Relaxed structures: Cd3Hg2S4Se

One point defect at a time was put into Cd3Hg2S4Se: Se-on-S antisite (site 3 of 4); S interstitial; Cu interstitial. The perfect cell has 30 atoms. Its lattice was held, and the atoms relaxed.

Cd3Hg2S4Se (Cm), relaxed in PBE:
{"group": "Cm", "cell": {"a": 7.36, "b": 4.249, "c": 17.492, "beta": 98.06}, "sites": [["Cd", "2a", 0.2022, 0, 0.6063], ["Cd", "2a", 0.3988, 0, 0.1957], ["Cd", "2a", 0.5, 0.5, 0.0003], ["Hg", "2a", 0.1014, 0.5, 0.804], ["Hg", "2a", 0.2976, 0.5, 0.3934], ["S", "2a", 0.0498, 0, 0.1489], ["S", "2a", 0.1511, 0.5, 0.9538], ["S", "2a", 0.2515, 0, 0.7543], ["S", "2a", 0.4478, 0, 0.3441], ["Se", "2a", 0.3498, 0.5, 0.5493]]}

A neutral Se-on-S antisite (site 3 of 4) in Cd3Hg2S4Se (Cm), 30-atom cell, relaxed in PBE:
30
Lattice="6.3737 -3.6799 0 0 -7.3597 0 0 2.4532 -17.3193" pbc="T T T"
Cd 0 -4.901 -17.298
Cd 4.254 -4.91 -17.294
Cd 2.119 -1.23 -17.294
S 0 -4.903 -14.732
S 4.251 -4.906 -14.728
S 2.123 -1.226 -14.728
Cd 2.123 -6.13 -13.934
Cd 0 -2.453 -13.927
Cd 4.25 -2.451 -13.934
S 2.116 -6.129 -11.369
S 0 -2.464 -11.364
S 4.258 -2.449 -11.369
Hg 4.234 -7.354 -10.526
Hg 2.139 -3.674 -10.526
Hg 0 -0.016 -10.526
Se 4.228 -7.348 -7.833
Se 2.146 -3.668 -7.833
Se 0 -0.024 -7.832
Cd 0 -4.906 -6.939
Cd 4.249 -4.906 -6.816
Cd 2.125 -1.226 -6.816
Se 0 -4.907 -4.275
S 4.25 -4.906 -4.256
S 2.124 -1.227 -4.256
Hg 2.181 -6.165 -3.355
Hg 4.192 -2.485 -3.355
Hg 0 -2.39 -3.355
S 2.133 -6.138 -0.77
S 4.241 -2.458 -0.77
S 0 -2.446 -0.77

A neutral S interstitial in Cd3Hg2S4Se (Cm), 30-atom cell, relaxed in PBE:
31
Lattice="6.3737 -3.6799 0 0 -7.3597 0 0 2.4532 -17.3193" pbc="T T T"
Cd 2.115 -1.232 -17.303
S 0.052 -4.938 -14.774
S 4.279 -4.94 -14.776
S 2.156 -1.307 -14.76
Cd 2.166 -6.203 -14.072
Cd 0.013 -2.493 -13.976
Cd 4.313 -2.487 -14.01
S 2.285 -6.504 -11.528
S 4.428 -2.569 -11.459
S 0.002 -2.556 -11.445
Hg 2.603 -4.215 -10.755
Hg 0.12 -0.159 -10.595
Hg 4.454 -7.583 -10.45
Se 1.283 -3.026 -8.933
Se 4.188 -7.29 -7.769
Se 6.367 -3.532 -7.829
Cd 4.348 -4.839 -6.785
S 2.113 -3.587 -6.841
Cd 6.233 -8.547 -6.64
Cd 2.065 -0.982 -6.616
S 4.238 -4.855 -4.201
S 6.275 -8.539 -4.092
S 2.071 -1.1 -4.078
Hg 6.337 -6.072 -3.329
Hg 2.089 -5.986 -3.33
Hg 4.151 -2.428 -3.321
S 2.127 -6.121 -0.76
S 0 -2.447 -0.75
S 4.235 -2.458 -0.745
Cd 4.249 -7.357 -0.012
Cd 0.002 -7.349 -0.011

A neutral Cu interstitial in Cd3Hg2S4Se (Cm), 30-atom cell, relaxed in PBE:
31
Lattice="6.3737 -3.6799 0 0 -7.3597 0 0 2.4532 -17.3193" pbc="T T T"
S 6.24 -8.557 -14.824
S 4.14 -4.915 -14.818
S 1.985 -1.228 -14.791
Cd 1.979 -6.105 -14.119
Cd 4.132 -2.471 -14.114
Cd 6.229 -6.138 -14.006
Cu 3.264 -0.49 -11.563
S 2.115 -6.031 -11.541
S 4.263 -2.395 -11.537
S 0.197 -2.26 -11.431
Hg 2.314 -3.61 -10.463
Hg 0.088 0.253 -10.464
Hg 4.991 -6.85 -9.85
Se 2.031 -3.7 -7.812
Se 6.241 -3.629 -7.813
Se 4.165 -7.329 -7.522
Cd 1.909 -1.271 -6.811
Cd 6.353 -8.612 -6.659
Cd 4.147 -4.791 -6.664
S 2.054 -1.185 -4.282
S 6.318 -8.554 -4.16
S 4.187 -4.854 -4.166
Hg 2.073 -6.118 -3.386
Hg 6.332 -6.081 -3.395
Hg 4.157 -2.389 -3.389
S 2.043 -6.117 -0.8
S 6.29 -6.102 -0.807
S 4.142 -2.431 -0.805
Cd 4.174 -7.34 -0.067
Cd 6.277 -3.643 -0.075
Cd 2.023 -3.666 -0.047
